Crystal record: Ti4HF7 (P-43m)

Ti4HF7 was built from TiH2 (Fm-3m) by replacing 87.5% of the H by F in an ordered pattern.

We optimised the atoms and lattice with plane-wave PBEsol in VASP, keeping the symmetry. For comparison we relaxed it with the machine-learned potential SevenNet-0.

Computing times, on virtual CPUs of a shared Intel Xeon server
Method | k-points | One run
PBEsol (VASP) | 7×7×7 | 4.1 min on 2 CPUs
SevenNet-0 | n/a | under 1 s on 1 CPU
One run is the wall time to compute the 12-atom cell from scratch, at fixed geometry with those k-points, plus any analysis of its bands, orbitals and charges, which differs between methods.

The spins were started parallel, and another order may lie lower.

The crystal is cubic (P-43m). Its primitive cell in fractional coordinates:
a, b, c = 5.05, 5.05, 5.05 Å; α, β, γ = 90°, 90°, 90°
F 0.75 0.75 0.75
F 0.75 0.25 0.25
F 0.25 0.75 0.25
F 0.25 0.25 0.75
F 0.25 0.25 0.25
F 0.25 0.75 0.75
F 0.75 0.25 0.75
H 0.75 0.75 0.25
Ti 0.9925 0.9925 0.0075
Ti 0.9925 0.5075 0.4925
Ti 0.5075 0.9925 0.4925
Ti 0.5075 0.5075 0.0075

Ti has 7 F at 2.17 to 2.25 and 1 H at 2.12 Å.

At 0 K, SevenNet-0 finds it unstable, with imaginary vibration at the zone centre (down to 98i cm⁻¹). Its PBEsol energy of mixing from TiH2 and TiF2 in the Fm-3m structure is +82 meV/atom.

Band gap (eV): PBEsol gives 0.47
Formation energy (eV/atom): PBEsol gives −2.362, SevenNet-0 gives −2.348
Spin moment per atom (μB): PBEsol gives 0.67
Volume per atom (Å³): PBEsol gives 10.73, SevenNet-0 gives 10.78
Harmonic-mean hole mass (m_e): PBEsol gives 4.62

In PBEsol the valence edge is mainly Ti d; the conduction edge is mainly Ti d.